Si2Se3S (P21)

This crystal was modelled from SiS2 (P21/c) by replacing 75% of the S by Se in an ordered pattern.

How was it computed?
HSE06+D3: hybrid DFT (VASP), gave the structure
r2SCAN+D3(BJ): meta-GGA DFT (our DFT code), relaxed for itself
MACE-MPA-0+D3(BJ): machine-learned potential, relaxed for itself

Computing times, on virtual CPUs of a shared AMD EPYC server
Method | k-points | One run
HSE06+D3 (VASP) | 2×2×2 | not given
r2SCAN+D3(BJ) (our DFT code) | 4×3×4 | 86 s on 1 CPU
r2SCAN+D4 (VASP) | 4×3×4 | not given
SCAN+rVV10 (VASP) | 4×3×4 | not given
MACE-MPA-0+D3(BJ) | n/a | under 1 s on 1 CPU
One run is the wall time to compute the 12-atom cell from scratch, at fixed geometry with those k-points, plus any analysis of its bands, orbitals and charges, which differs between methods. Semilocal runs correct the energies, forces and stresses of HSE06+D3 (VASP) for a coarse k-mesh, and a single run's time leaves them out.

The formation energy's elemental references include the S8 molecule. HSE06+D3 (VASP): In tests on layered crystals, this functional mostly had a layer's own lattice within 1%, but put the layers 2 to 3% too far apart. The HSE06+D3 k-mesh is coarse, which can put its gap about 0.1 eV off.

What does the calculation predict?
Property | HSE06+D3 | r2SCAN+D3(BJ) | MACE-MPA-0+D3(BJ)
Band gap (eV) | 3.48 | 2.73 | n/a
Formation energy (eV/atom) | n/a | −0.587 | −0.506
Volume per atom (Å³) | 26.69 | 25.59 | 25.52
Bulk modulus (GPa) | n/a | n/a | 17
Harmonic-mean electron mass (m_e) | n/a | 0.635 | n/a

In HSE06+D3 the gap is indirect.

What is known of its stability?
At 0 K, HSE06+D3 finds no imaginary vibration at the zone centre. Its HSE06+D3 energy of mixing from SiS2 and SiSe2 in the P21/c structure is +3 meV/atom.

Where are the atoms?
data_Si2Se3S
_symmetry_space_group_name_H-M 'P21'
_symmetry_Int_Tables_number 4
_cell_length_a 6.033
_cell_length_b 8.284
_cell_length_c 6.558
_cell_angle_alpha 90
_cell_angle_beta 102.27
_cell_angle_gamma 90
loop_
_atom_site_label
_atom_site_fract_x
_atom_site_fract_y
_atom_site_fract_z
Si1 0.1459 0.3607 0.8822
Si2 0.3707 0.6356 0.1184
Se1 0.2677 0.3925 0.2324
Se2 0.7524 0.1042 0.2319
Se3 0.2343 0.8586 0.2503
S1 0.2708 0.1484 0.7621